Relaxed structures: Pt5Zn

In Pt5Zn, one Pt atom in 20 (site 2 of 3) was replaced by Ni, Ga or Pd. All runs used one cell of 24 atoms, in which the atoms and the lattice relaxed.

Pt5Zn (P4/mmm), relaxed in r2SCAN (our DFT code):
{"group": "P4/mmm", "cell": {"a": 2.766, "c": 11.703}, "sites": [["Pt", "1a", 0, 0, 0], ["Pt", "2g", 0, 0, 0.3456], ["Pt", "2h", 0.5, 0.5, 0.1708], ["Zn", "1d", 0.5, 0.5, 0.5]]}

Pt5Zn (P4/mmm), relaxed in SG4 (VASP):
{"group": "P4/mmm", "cell": {"a": 2.752, "c": 11.608}, "sites": [["Pt", "1a", 0, 0, 0], ["Pt", "2g", 0, 0, 0.3437], ["Pt", "2h", 0.5, 0.5, 0.1702], ["Zn", "1d", 0.5, 0.5, 0.5]]}

Pt5Zn (P4/mmm), relaxed in HSE06 (our DFT code):
{"group": "P4/mmm", "cell": {"a": 2.753, "c": 11.768}, "sites": [["Pt", "1a", 0, 0, 0], ["Pt", "2g", 0, 0, 0.3448], ["Pt", "2h", 0.5, 0.5, 0.1704], ["Zn", "1d", 0.5, 0.5, 0.5]]}

Ni substituting for Pt (site 2 of 3) in Pt5Zn (P4/mmm), 1 in 20, relaxed in r2SCAN (our DFT code):
{"group": "I4mm", "cell": {"a": 5.513, "c": 23.305}, "sites": [["Ni", "2a", 0, 0, 0.1676], ["Pt", "2a", 0, 0, 0.001], ["Pt", "2a", 0, 0, 0.3264], ["Pt", "2a", 0, 0, 0.501], ["Pt", "2a", 0, 0, 0.6734], ["Pt", "2a", 0, 0, 0.8262], ["Pt", "4b", 0, 0.5, 0.0009], ["Pt", "4b", 0, 0.5, 0.1737], ["Pt", "4b", 0, 0.5, 0.3266], ["Pt", "8c", 0.2481, 0.2481, 0.0872], ["Pt", "8c", 0.2499, 0.2499, 0.9146], ["Zn", "8c", 0.246, 0.246, 0.2487]]}

Ni substituting for Pt (site 2 of 3) in Pt5Zn (P4/mmm), 1 in 20, relaxed in PBEsol (our DFT code):
{"group": "I4mm", "cell": {"a": 5.492, "c": 23.114}, "sites": [["Ni", "2a", 0, 0, 0.1674], ["Pt", "2a", 0, 0, 0.0009], ["Pt", "2a", 0, 0, 0.3273], ["Pt", "2a", 0, 0, 0.501], ["Pt", "2a", 0, 0, 0.6731], ["Pt", "2a", 0, 0, 0.8266], ["Pt", "4b", 0, 0.5, 0.0009], ["Pt", "4b", 0, 0.5, 0.1731], ["Pt", "4b", 0, 0.5, 0.3269], ["Pt", "8c", 0.2482, 0.2482, 0.0871], ["Pt", "8c", 0.2498, 0.2498, 0.9148], ["Zn", "8c", 0.2454, 0.2454, 0.2486]]}

Ni substituting for Pt (site 2 of 3) in Pt5Zn (P4/mmm), 1 in 20, relaxed in SG4 (VASP):
{"group": "I4mm", "cell": {"a": 5.485, "c": 23.109}, "sites": [["Ni", "2a", 0, 0, 0.1673], ["Pt", "2a", 0, 0, 0.0009], ["Pt", "2a", 0, 0, 0.3277], ["Pt", "2a", 0, 0, 0.501], ["Pt", "2a", 0, 0, 0.6726], ["Pt", "2a", 0, 0, 0.8271], ["Pt", "4b", 0, 0.5, 0.0009], ["Pt", "4b", 0, 0.5, 0.1726], ["Pt", "4b", 0, 0.5, 0.3274], ["Pt", "8c", 0.2482, 0.2482, 0.0868], ["Pt", "8c", 0.2498, 0.2498, 0.9149], ["Zn", "8c", 0.2457, 0.2457, 0.2487]]}

Ni substituting for Pt (site 2 of 3) in Pt5Zn (P4/mmm), 1 in 20, relaxed in HSE06 (our DFT code):
{"group": "I4mm", "cell": {"a": 5.484, "c": 23.454}, "sites": [["Ni", "2a", 0, 0, 0.1702], ["Pt", "2a", 0, 0, 0.0008], ["Pt", "2a", 0, 0, 0.3264], ["Pt", "2a", 0, 0, 0.5006], ["Pt", "2a", 0, 0, 0.6726], ["Pt", "2a", 0, 0, 0.827], ["Pt", "4b", 0, 0.5, 0.0009], ["Pt", "4b", 0, 0.5, 0.1727], ["Pt", "4b", 0, 0.5, 0.327], ["Pt", "8c", 0.248, 0.248, 0.0868], ["Pt", "8c", 0.2499, 0.2499, 0.4148], ["Zn", "8c", 0.2476, 0.2476, 0.2487]]}

Ga substituting for Pt (site 2 of 3) in Pt5Zn (P4/mmm), 1 in 20, relaxed in r2SCAN (our DFT code):
{"group": "I4mm", "cell": {"a": 5.518, "c": 23.586}, "sites": [["Ga", "2a", 0, 0, 0.1573], ["Pt", "2a", 0, 0, 0.0005], ["Pt", "2a", 0, 0, 0.3259], ["Pt", "2a", 0, 0, 0.4991], ["Pt", "2a", 0, 0, 0.6736], ["Pt", "2a", 0, 0, 0.8295], ["Pt", "4b", 0, 0.5, 0.0004], ["Pt", "4b", 0, 0.5, 0.1753], ["Pt", "4b", 0, 0.5, 0.3272], ["Pt", "8c", 0.2487, 0.2487, 0.5862], ["Pt", "8c", 0.2494, 0.2494, 0.4146], ["Zn", "8c", 0.2477, 0.2477, 0.7513]]}

Ga substituting for Pt (site 2 of 3) in Pt5Zn (P4/mmm), 1 in 20, relaxed in PBEsol (our DFT code):
{"group": "I4mm", "cell": {"a": 5.498, "c": 23.377}, "sites": [["Ga", "2a", 0, 0, 0.1586], ["Pt", "2a", 0, 0, 0.0005], ["Pt", "2a", 0, 0, 0.3268], ["Pt", "2a", 0, 0, 0.4991], ["Pt", "2a", 0, 0, 0.673], ["Pt", "2a", 0, 0, 0.8298], ["Pt", "4b", 0, 0.5, 0.0004], ["Pt", "4b", 0, 0.5, 0.1744], ["Pt", "4b", 0, 0.5, 0.3277], ["Pt", "8c", 0.2489, 0.2489, 0.5859], ["Pt", "8c", 0.2495, 0.2495, 0.4148], ["Zn", "8c", 0.248, 0.248, 0.7512]]}

Ga substituting for Pt (site 2 of 3) in Pt5Zn (P4/mmm), 1 in 20, relaxed in SG4 (VASP):
{"group": "I4mm", "cell": {"a": 5.489, "c": 23.388}, "sites": [["Ga", "2a", 0, 0, 0.1591], ["Pt", "2a", 0, 0, 0.0005], ["Pt", "2a", 0, 0, 0.3273], ["Pt", "2a", 0, 0, 0.4991], ["Pt", "2a", 0, 0, 0.6725], ["Pt", "2a", 0, 0, 0.8301], ["Pt", "4b", 0, 0.5, 0.0003], ["Pt", "4b", 0, 0.5, 0.1739], ["Pt", "4b", 0, 0.5, 0.3282], ["Pt", "8c", 0.2489, 0.2489, 0.5856], ["Pt", "8c", 0.2496, 0.2496, 0.4149], ["Zn", "8c", 0.248, 0.248, 0.7511]]}

Ga substituting for Pt (site 2 of 3) in Pt5Zn (P4/mmm), 1 in 20, relaxed in HSE06 (our DFT code):
{"group": "I4mm", "cell": {"a": 5.493, "c": 23.734}, "sites": [["Ga", "2a", 0, 0, 0.1558], ["Pt", "2a", 0, 0, 0.0003], ["Pt", "2a", 0, 0, 0.3267], ["Pt", "2a", 0, 0, 0.4993], ["Pt", "2a", 0, 0, 0.6734], ["Pt", "2a", 0, 0, 0.8299], ["Pt", "4b", 0, 0.5, 0.0004], ["Pt", "4b", 0, 0.5, 0.175], ["Pt", "4b", 0, 0.5, 0.3273], ["Pt", "8c", 0.2483, 0.2483, 0.5861], ["Pt", "8c", 0.2493, 0.2493, 0.4146], ["Zn", "8c", 0.2474, 0.2474, 0.7516]]}

Pd substituting for Pt (site 2 of 3) in Pt5Zn (P4/mmm), 1 in 20, relaxed in r2SCAN (our DFT code):
{"group": "I4mm", "cell": {"a": 5.535, "c": 23.347}, "sites": [["Pd", "2a", 0, 0, 0.1746], ["Pt", "2a", 0, 0, 0.0003], ["Pt", "2a", 0, 0, 0.3255], ["Pt", "2a", 0, 0, 0.4998], ["Pt", "2a", 0, 0, 0.672], ["Pt", "2a", 0, 0, 0.8278], ["Pt", "4b", 0, 0.5, 0.0001], ["Pt", "4b", 0, 0.5, 0.1728], ["Pt", "4b", 0, 0.5, 0.3271], ["Pt", "8c", 0.2492, 0.2492, 0.0856], ["Pt", "8c", 0.2495, 0.2495, 0.4146], ["Zn", "8c", 0.2482, 0.2482, 0.7498]]}

Pd substituting for Pt (site 2 of 3) in Pt5Zn (P4/mmm), 1 in 20, relaxed in PBEsol (our DFT code):
{"group": "I4mm", "cell": {"a": 5.513, "c": 23.16}, "sites": [["Pd", "2a", 0, 0, 0.1739], ["Pt", "2a", 0, 0, 0.0003], ["Pt", "2a", 0, 0, 0.3263], ["Pt", "2a", 0, 0, 0.4999], ["Pt", "2a", 0, 0, 0.6717], ["Pt", "2a", 0, 0, 0.8282], ["Pt", "4b", 0, 0.5, 0.0001], ["Pt", "4b", 0, 0.5, 0.1722], ["Pt", "4b", 0, 0.5, 0.3276], ["Pt", "8c", 0.2492, 0.2492, 0.0855], ["Pt", "8c", 0.2496, 0.2496, 0.4147], ["Zn", "8c", 0.2487, 0.2487, 0.7497]]}

Pd substituting for Pt (site 2 of 3) in Pt5Zn (P4/mmm), 1 in 20, relaxed in SG4 (VASP):
{"group": "I4mm", "cell": {"a": 5.506, "c": 23.157}, "sites": [["Pd", "2a", 0, 0, 0.1734], ["Pt", "2a", 0, 0, 0.0003], ["Pt", "2a", 0, 0, 0.3268], ["Pt", "2a", 0, 0, 0.4999], ["Pt", "2a", 0, 0, 0.6713], ["Pt", "2a", 0, 0, 0.8286], ["Pt", "4b", 0, 0.5, 0.0001], ["Pt", "4b", 0, 0.5, 0.1718], ["Pt", "4b", 0, 0.5, 0.328], ["Pt", "8c", 0.2493, 0.2493, 0.0853], ["Pt", "8c", 0.2496, 0.2496, 0.4149], ["Zn", "8c", 0.2487, 0.2487, 0.7498]]}

Pd substituting for Pt (site 2 of 3) in Pt5Zn (P4/mmm), 1 in 20, relaxed in HSE06 (our DFT code):
{"group": "I4mm", "cell": {"a": 5.508, "c": 23.483}, "sites": [["Pd", "2a", 0, 0, 0.1745], ["Pt", "2a", 0, 0, 0.0003], ["Pt", "2a", 0, 0, 0.326], ["Pt", "2a", 0, 0, 0.4998], ["Pt", "2a", 0, 0, 0.6717], ["Pt", "2a", 0, 0, 0.828], ["Pt", "4b", 0, 0.5, 0.0001], ["Pt", "4b", 0, 0.5, 0.1722], ["Pt", "4b", 0, 0.5, 0.3276], ["Pt", "8c", 0.2491, 0.2491, 0.0854], ["Pt", "8c", 0.2497, 0.2497, 0.4148], ["Zn", "8c", 0.2483, 0.2483, 0.7498]]}
